Relaxed structures: Hf4SO7

A uniaxial stress strained Hf4SO7 along [010]. Positive strain is tensile. Indices refer to the conventional cell of the ordered crystal (P1). The atoms and the rest of the lattice relaxed, so that the only stress is the imposed one.

Hf4SO7 (P1), -2% uniaxial strain along [010], relaxed in LDA (VASP):
12
Lattice="-0.283 5.3543 0.0629 5.0443 0.0005 0.0116 0.7517 -0.0532 -5.0725" pbc="T T T"
O 5.066 3.343 -4.304
Hf 1.807 2.4 -4.023
O 1.02 0.566 -3.773
Hf 3.974 5.118 -3.691
O 2.47 3.938 -2.714
O 3.133 1.337 -2.605
O 4.595 4.67 -1.722
Hf 1.714 0.023 -1.647
S 0.657 2.183 -1.482
Hf 3.427 2.886 -1.135
O 2.093 4.117 -0.085
O 2.711 1.256 -0.028

Hf4SO7 (P1), -1% uniaxial strain along [010], relaxed in LDA (VASP):
12
Lattice="-0.2864 5.3335 0.0658 5.0958 0 0.0058 0.7656 -0.0558 -5.0574" pbc="T T T"
O 5.13 3.33 -4.295
Hf 1.828 2.392 -4.013
O 1.029 0.561 -3.763
Hf 4.023 5.098 -3.678
O 2.507 3.924 -2.704
O 3.156 1.329 -2.597
O 4.647 4.651 -1.72
Hf 1.727 0.018 -1.648
S 0.656 2.174 -1.48
Hf 3.471 2.872 -1.131
O 2.126 4.095 -0.084
O 2.73 1.253 -0.03

Hf4SO7 (P1), +1% uniaxial strain along [010], relaxed in LDA (VASP):
12
Lattice="-0.2935 5.292 0.0656 5.1987 -0.0011 -0.0056 0.7928 -0.0551 -5.0312" pbc="T T T"
O 5.255 3.304 -4.283
Hf 1.869 2.376 -4
O 1.048 0.553 -3.754
Hf 4.118 5.066 -3.659
O 2.581 3.897 -2.689
O 3.2 1.312 -2.585
O 4.75 4.62 -1.722
Hf 1.756 0.006 -1.647
S 0.658 2.161 -1.483
Hf 3.561 2.847 -1.127
O 2.193 4.053 -0.086
O 2.764 1.249 -0.036

Hf4SO7 (P1), +2% uniaxial strain along [010], relaxed in LDA (VASP):
12
Lattice="-0.2989 5.2699 0.0689 5.2501 -0.0035 -0.013 0.8079 -0.0581 -5.0179" pbc="T T T"
O 5.316 3.286 -4.275
Hf 1.892 2.366 -3.992
O 1.059 0.546 -3.744
Hf 4.165 5.043 -3.65
O 2.616 3.882 -2.681
O 3.223 1.305 -2.58
O 4.798 4.6 -1.721
Hf 1.772 -0.001 -1.648
S 0.658 2.152 -1.481
Hf 3.606 2.833 -1.125
O 2.224 4.027 -0.085
O 2.783 1.243 -0.04

Hf4SO7 (P1), +2% uniaxial strain along [010], other dimensions held, relaxed in LDA (VASP):
12
Lattice="-0.2959 5.313 0.0663 5.2502 -0.0008 -0.0001 0.795 -0.0561 -5.0438" pbc="T T T"
O 5.309 3.327 -4.296
Hf 1.88 2.386 -4.006
O 1.041 0.57 -3.754
Hf 4.162 5.08 -3.665
O 2.609 3.912 -2.692
O 3.213 1.317 -2.584
Hf 1.772 0.005 -1.653
O 4.807 4.626 -1.739
S 0.655 2.16 -1.471
Hf 3.597 2.857 -1.124
O 2.226 4.07 -0.089
O 2.789 1.259 -0.029
